Relaxed structures: TaCo2Ga

In TaCo2Ga, a fraction x of the Ta atoms was replaced by Nb. Every composition used one cell of 16 atoms with 4 of these sites, and the atoms and the lattice relaxed.

TaCo2Ga (Fm-3m), spin-polarized, relaxed in PBEsol (VASP):
{"group": "Fm-3m", "cell": {"a": 5.876}, "sites": [["Co", "8c", 0.25, 0.25, 0.25], ["Ga", "4b", 0, 0, 0.5], ["Ta", "4a", 0, 0, 0]]}

TaCo2Ga (Fm-3m), spin-polarized, relaxed in SCAN (VASP):
{"group": "Fm-3m", "cell": {"a": 5.893}, "sites": [["Co", "8c", 0.25, 0.25, 0.25], ["Ga", "4b", 0, 0, 0.5], ["Ta", "4a", 0, 0, 0]]}

TaNbCo4Ga2 (P4/mmm), spin-polarized, relaxed in PBEsol (VASP):
{"group": "P4/mmm", "cell": {"a": 4.155, "c": 5.88}, "sites": [["Co", "4i", 0, 0.5, 0.2509], ["Ga", "1b", 0, 0, 0.5], ["Ga", "1c", 0.5, 0.5, 0], ["Nb", "1a", 0, 0, 0], ["Ta", "1d", 0.5, 0.5, 0.5]]}

TaNbCo4Ga2 (P4/mmm), spin-polarized, relaxed in SCAN (VASP):
{"group": "P4/mmm", "cell": {"a": 4.193, "c": 5.869}, "sites": [["Co", "4i", 0, 0.5, 0.254], ["Ga", "1b", 0, 0, 0.5], ["Ga", "1c", 0.5, 0.5, 0], ["Nb", "1a", 0, 0, 0], ["Ta", "1d", 0.5, 0.5, 0.5]]}
